Computed properties of KAl2TaO6 (R-3)

This crystal was modelled from LiLa2TaO6 (R-3) by replacing La by Al, then replacing Li by K.

We optimised the atoms and lattice with plane-wave HSE06 in VASP, keeping the symmetry. We then ran RPA@r2SCAN (VASP) on the result. For comparison we relaxed it with r2SCAN (VASP).

Computing times, on virtual CPUs of a shared Intel Xeon server
Method | k-points | One run
HSE06 (VASP) | 3×3×3 | 6 min on 6 CPUs
r2SCAN (VASP) | 7×7×7 | 3.6 min on 2 CPUs
SCAN (VASP) | 7×7×7 | 9.3 min on 1 CPU
M06-HF (VASP) | 4×4×4 | 13 min on 16 CPUs
RPA@r2SCAN (VASP) | n/a | 58 min on 16 CPUs
HSE06+BSE (VASP) | 5×5×5 | 14 min on 16 CPUs
One run is the wall time to compute the 10-atom cell from scratch, at fixed geometry with those k-points, plus any analysis of its bands, orbitals and charges, which differs between methods. Semilocal runs correct the energies, forces and stresses of HSE06 (VASP) for a coarse k-mesh, and a single run's time leaves them out. The time of a method with +BSE in its name includes its semilocal bands and screening, but not the run whose gap it borrows. The RPA's time for a cell covers about twenty starts of its program, on the primitive cell and several k-meshes, which count as one run.

A machine-learned potential finds that this structure, once disturbed, distorts and gains at least 179 meV per atom. The RPA's numerical error is about 5 meV per atom in a crystal with a clear gap and 15 in one without, or at times three times that, so it doesn't resolve smaller differences. The HSE06 k-mesh is coarse, which can put its gap about 0.05 eV off.

The crystal is trigonal (R-3). Its primitive cell in extended XYZ format, in Å:
10
Lattice="2.6758 1.5448 4.8527 -2.6758 1.5448 4.8527 0 -3.0897 4.8527" pbc="T T T"
K 0 0 0
O -0.356 -1.477 8.542
O 0.356 1.477 6.015
O 1.457 0.43 8.542
O -1.457 -0.43 6.015
O -1.101 1.047 8.542
O 1.101 -1.047 6.015
Al 0 0 4.433
Al 0 0 10.125
Ta 0 0 7.279

Method | Band gap (eV) | Formation energy (eV/atom) | Volume per atom (Å³) | Harmonic-mean electron mass (m_e)
HSE06 | 5.85 | −2.719 | 12.04 | 1.247
r2SCAN | 4.73 | −2.878 | 12.05 | 1.360
RPA@r2SCAN | n/a | −2.861 | n/a | n/a

In HSE06 the gap is indirect; the conduction edge is mainly Ta d. M06-HF typically makes a semiconductor's gap 4.5 eV too wide. The hybrid M06-HF in the program VASP disagrees on the band gap, giving 12.81 eV. Excitons were added by the Bethe-Salpeter equation (HSE06+BSE, in VASP), on PBEsol bands moved rigidly to the gap of HSE06. In tests, such excitons' binding energies lay up to 35% above those of published calculations. The ions are held still. In a polar crystal their screening weakens the real binding, at times severalfold if it is well under 1 eV. The equation's k-mesh and limited bands can put its refractive index 5% off, or 10% near the absorption edge. HSE06's gap is often 1 to 3 eV too narrow in a wide-gap crystal, and about 1 eV in a thin film, which puts the excitons too low by as much, and an index up to 15% too high. In HSE06+BSE, the lowest direct exciton's binding energy is 1.38 eV, the lowest bright exciton's energy is 4.93 eV and the mean refractive index at 589 nm is 2.04. The binding energy counts from the smallest direct gap, and that exciton is dark or weak.

At 0 K, the machine-learned potential MACE-MPA-0 finds it unstable against strain.